Crystal record: AgPb (P4/mmm)

AgPb was modelled from Pb (Fm-3m) by making a 1 + 1 superlattice of Pb and Ag (001) planes.

VASP relaxed the cell in PBEsol, with PBE PAW potentials (Ag, Pb_d), a 450 eV cutoff, Gaussian smearing of 0.1 eV. A copy was also relaxed with SCAN (VASP).

Computing times, on virtual CPUs of a shared server
Method | k-points | One run
PBEsol (VASP) | 10×10×7 | 16 s on 1 CPU
SCAN (VASP) | 10×10×7 | 56 s on 1 CPU
One run is the wall time to compute the 2-atom cell from scratch, at fixed geometry with those k-points, plus any analysis of its bands, orbitals and charges, which differs between methods.

The cell's proportions changed by 34% as it relaxed. A machine-learned potential finds that this structure, once disturbed, distorts and gains at least 9 meV per atom. PBEsol: This metal's shear constants change too much with the k-mesh or smearing to give. The plasma energy is the unscreened one, from the bands' slopes on the Fermi surface, which was sampled on a fine grid of its own, and not on the k-mesh. It is not the plasmon's energy, which is shifted by transitions between bands. Among metals that have been measured, Drude fits to optical data mostly come within 10% of such values for simple and noble metals. They are up to about 40% lower for transition metals and their compounds, and lower still for strongly correlated ones. The mean over directions is a root mean square. Spin-orbit coupling can matter with Pb: in tests on metals with 5d elements, it lowered the plasma energy by 5% typically and 17% at most. The product ρλ of resistivity and mean free path follows from the Fermi surface alone, which was sampled on a fine grid of its own, and not on the k-mesh. It assumes one mean free path λ for all electrons, and gives neither ρ nor λ by itself. The smaller it is, the less resistivity a thin film's or wire's surfaces add. As a guide to real films it is rough: among metals that have been measured, fits to resistivity against thickness match it for some, and are larger for most, at times tenfold. The mean over directions is a harmonic one. Spin-orbit coupling can matter with Pb: in tests on W and Pt, it raised ρλ by 10 to 25%.

data_AgPb
_symmetry_space_group_name_H-M 'P4/mmm'
_symmetry_Int_Tables_number 123
_cell_length_a 3.518
_cell_length_b 3.518
_cell_length_c 3.701
_cell_angle_alpha 90
_cell_angle_beta 90
_cell_angle_gamma 90
loop_
_atom_site_label
_atom_site_fract_x
_atom_site_fract_y
_atom_site_fract_z
Ag1 0 0 0
Pb1 0.5 0.5 0.5

Property | PBEsol | SCAN
Formation energy (eV/atom) | 0.094 | 0.111
Volume per atom (Å³) | 22.90 | 23.41
Drude plasma energy (mean over directions), in eV | 7.62 | 7.60
Resistivity times mean free path, ρλ (mean over directions), in 10⁻¹⁶ Ω m² | 10.9 | 11.3

It has no band gap in PBEsol.

The machine-learned potential PET-OMat-S relaxes the crystal into a higher symmetry, or very nearly so. In PBEsol it is unstable against its elements.